Relaxed structures: CuAl2O4

In CuAl2O4, a fraction x of the Cu atoms was replaced by Cd. Every composition used one cell of 14 atoms with 2 of these sites, and the atoms and the lattice relaxed.

CuAl2O4 (Fd-3m), spin-polarized, relaxed in PBEsol (GPAW):
{"group": "Fd-3m", "origin": 2, "cell": {"a": 8.112}, "sites": [["Al", "16c", 0, 0, 0], ["Cu", "8b", 0.125, 0.125, 0.625], ["O", "32e", 0.0142, 0.0142, 0.2358]]}

CuAl2O4 (Fd-3m), spin-polarized, relaxed in PBE+U (VASP):
{"group": "Fd-3m", "origin": 2, "cell": {"a": 8.149}, "sites": [["Al", "16c", 0, 0, 0], ["Cu", "8b", 0.125, 0.125, 0.625], ["O", "32e", 0.0145, 0.0145, 0.2355]]}

CdCuAl4O8 (F-43m), spin-polarized, relaxed in PBEsol (GPAW):
{"group": "F-43m", "cell": {"a": 8.266}, "sites": [["Al", "16e", 0.1258, 0.1258, 0.3742], ["Cd", "4a", 0, 0, 0], ["Cu", "4d", 0.25, 0.25, 0.75], ["O", "16e", 0.1102, 0.1102, 0.6102], ["O", "16e", 0.1445, 0.1445, 0.1445]]}

CdCuAl4O8 (F-43m), spin-polarized, relaxed in PBE+U (VASP):
{"group": "F-43m", "cell": {"a": 8.329}, "sites": [["Al", "16e", 0.1259, 0.1259, 0.3741], ["Cd", "4a", 0, 0, 0], ["Cu", "4d", 0.25, 0.25, 0.75], ["O", "16e", 0.1097, 0.1097, 0.6097], ["O", "16e", 0.1452, 0.1452, 0.1452]]}

CdAl2O4 (Fd-3m), relaxed in PBE+U (VASP):
{"group": "Fd-3m", "origin": 2, "cell": {"a": 8.472}, "sites": [["Al", "16c", 0, 0, 0], ["Cd", "8b", 0.125, 0.125, 0.625], ["O", "32e", 0.0204, 0.0204, 0.2296]]}
